Relaxed structures: MgCdTe2

Superlattices of MgCdTe2 and ZnCdTe2 were built with (001) interfaces. Each has n planes of Mg and then n of Zn, and n was varied. Each stands free: its atoms and lattice relaxed, so the two kinds of layer share one in-plane lattice. The two pure crystals are given unstrained, in the same structure.

MgZnCd2Te4 (P-4m2), 2 + 2 superlattice, relaxed in PBEsol (VASP):
{"group": "P-4m2", "cell": {"a": 4.498, "c": 25.585}, "sites": [["Cd", "1b", 0.5, 0.5, 0], ["Cd", "1c", 0.5, 0.5, 0.5], ["Cd", "2f", 0.5, 0.5, 0.2421], ["Mg", "2e", 0, 0, 0.3711], ["Te", "2g", 0, 0.5, 0.1767], ["Te", "2g", 0, 0.5, 0.4346], ["Te", "2g", 0, 0.5, 0.6925], ["Te", "2g", 0, 0.5, 0.9346], ["Zn", "2e", 0, 0, 0.1211]]}
